Relaxed structures: WMo3Te8

One point defect at a time was put into WMo3Te8: Mo vacancy (site 1 of 2); Te vacancy (site 2 of 4); Te vacancy (site 4 of 4). The perfect cell has 36 atoms. Its lattice was held, and the atoms relaxed.

A neutral Te vacancy (site 2 of 4) in WMo3Te8 (P-6m2), 36-atom cell, spin-polarized, relaxed in rev-vdW-DF2 (VASP):
{"group": "P31m", "cell": {"a": 6.122, "c": 28.154}, "sites": [["Mo", "1a", 0, 0, 0.0054], ["Mo", "2b", "1/3", "2/3", 0.0046], ["Mo", "3c", 0, 0.5695, 0.7525], ["Mo", "3c", 0, 0.6669, 0.252], ["Te", "1a", 0, 0, 0.1875], ["Te", "1a", 0, 0, 0.3164], ["Te", "1a", 0, 0, 0.7526], ["Te", "2b", "1/3", "2/3", 0.1876], ["Te", "2b", "1/3", "2/3", 0.3163], ["Te", "2b", "1/3", "2/3", 0.6808], ["Te", "2b", "1/3", "2/3", 0.8243], ["Te", "3c", 0, 0.6657, 0.0693], ["Te", "3c", 0, 0.6659, 0.4347], ["Te", "3c", 0, 0.6686, 0.5641], ["Te", "3c", 0, 0.6688, 0.9405], ["W", "1a", 0, 0, 0.499], ["W", "2b", "1/3", "2/3", 0.4996]]}

A neutral Te vacancy (site 4 of 4) in WMo3Te8 (P-6m2), 36-atom cell, relaxed in rev-vdW-DF2 (VASP):
{"group": "P31m", "cell": {"a": 6.122, "c": 28.154}, "sites": [["Mo", "1a", 0, 0, 0.2504], ["Mo", "1a", 0, 0, 0.7498], ["Mo", "2b", "1/3", "2/3", 0.2508], ["Mo", "2b", "1/3", "2/3", 0.7502], ["Mo", "3c", 0, 0.3333, 0.0005], ["Te", "1a", 0, 0, 0.0651], ["Te", "1a", 0, 0, 0.5705], ["Te", "1a", 0, 0, 0.9361], ["Te", "2b", "1/3", "2/3", 0.0651], ["Te", "2b", "1/3", "2/3", 0.4355], ["Te", "2b", "1/3", "2/3", 0.5583], ["Te", "2b", "1/3", "2/3", 0.936], ["Te", "3c", 0, 0.3323, 0.3152], ["Te", "3c", 0, 0.3329, 0.8146], ["Te", "3c", 0, 0.3338, 0.1862], ["Te", "3c", 0, 0.3346, 0.6856], ["W", "3c", 0, 0.2899, 0.498]]}
